Relaxed structures: Ni2Ge

Biaxial strain was applied to Ni2Ge in the (100) plane. Positive strain is tensile. The atoms and the rest of the lattice relaxed, so that the only stress is the imposed one.

Ni2Ge (Pnma), -0.5% biaxial strain in the (100) plane, relaxed in PBE (VASP):
{"group": "Pnma", "cell": {"a": 5.192, "b": 3.817, "c": 7.251}, "sites": [["Ge", "4c", 0.2134, 0.75, 0.1136], ["Ni", "4c", 0.044, 0.75, 0.7932], ["Ni", "4c", 0.1694, 0.75, 0.4394]]}

Ni2Ge (Pnma), +0.5% biaxial strain in the (100) plane, relaxed in PBE (VASP):
{"group": "Pnma", "cell": {"a": 5.114, "b": 3.856, "c": 7.323}, "sites": [["Ge", "4c", 0.2101, 0.75, 0.1139], ["Ni", "4c", 0.0453, 0.75, 0.7917], ["Ni", "4c", 0.1731, 0.75, 0.4407]]}

Ni2Ge (Pnma), +1% biaxial strain in the (100) plane, relaxed in PBE (VASP):
{"group": "Pnma", "cell": {"a": 5.082, "b": 3.875, "c": 7.36}, "sites": [["Ge", "4c", 0.2089, 0.75, 0.1143], ["Ni", "4c", 0.0459, 0.75, 0.7914], ["Ni", "4c", 0.1746, 0.75, 0.4413]]}

Ni2Ge (Pnma), +1% biaxial strain in the (100) plane, other dimensions held, relaxed in PBE (VASP):
{"group": "Pnma", "cell": {"a": 5.151, "b": 3.875, "c": 7.36}, "sites": [["Ge", "4c", 0.2116, 0.75, 0.1144], ["Ni", "4c", 0.0446, 0.75, 0.793], ["Ni", "4c", 0.1727, 0.75, 0.4409]]}
